Relaxed structures: HgCd2S2Se

Shear strain was applied to HgCd2S2Se between [0001] and [11-20]. The strain is the decrease of the right angle between them, in hundredths of a radian. Indices refer to the conventional cell of the ordered crystal (P3m1). Only the atoms relaxed in the strained cells.

HgCd2S2Se (P3m1), +1.5% shear strain between [0001] and [11-20], relaxed in PBEsol (Quantum ESPRESSO):
6
Lattice="0.0157 2.0978 -3.6335 0.0157 2.0978 3.6335 10.2927 0.0773 0" pbc="T T T"
S 0.797 2.099 -1.211
Hg 3.331 2.122 -1.211
Cd 0.001 0.006 0
S 7.757 0.059 0
Se 4.347 2.118 1.212
Cd 6.988 2.162 1.211

HgCd2S2Se (P3m1), +3% shear strain between [0001] and [11-20], relaxed in PBEsol (Quantum ESPRESSO):
6
Lattice="0.0314 2.0978 -3.6335 0.0314 2.0978 3.6335 10.2927 0.1545 0" pbc="T T T"
S 0.813 2.101 -1.212
Hg 3.347 2.147 -1.21
Cd 0.002 0.012 -0.001
S 7.757 0.117 0
Se 4.363 2.137 1.212
Cd 7.003 2.225 1.211

HgCd2S2Se (P3m1), +4.5% shear strain between [0001] and [11-20], relaxed in PBEsol (Quantum ESPRESSO):
6
Lattice="0.0472 2.0978 -3.6335 0.0472 2.0978 3.6335 10.2927 0.2318 0" pbc="T T T"
S 0.828 2.102 -1.213
Hg 3.363 2.173 -1.208
Cd 0.002 0.017 -0.002
S 7.757 0.175 -0.001
Se 4.379 2.158 1.213
Cd 7.019 2.288 1.21

HgCd2S2Se (P3m1), +4.5% shear strain between [0001] and [11-20], relaxed in PBE (VASP):
6
Lattice="0.048 2.1362 -3.6999 0.048 2.1362 3.6999 10.4804 0.236 0" pbc="T T T"
S 0.84 2.143 -1.235
Hg 3.427 2.207 -1.229
S 7.899 0.181 -0.002
Cd 10.478 0.254 -0.002
Se 4.46 2.197 1.236
Cd 7.148 2.331 1.232
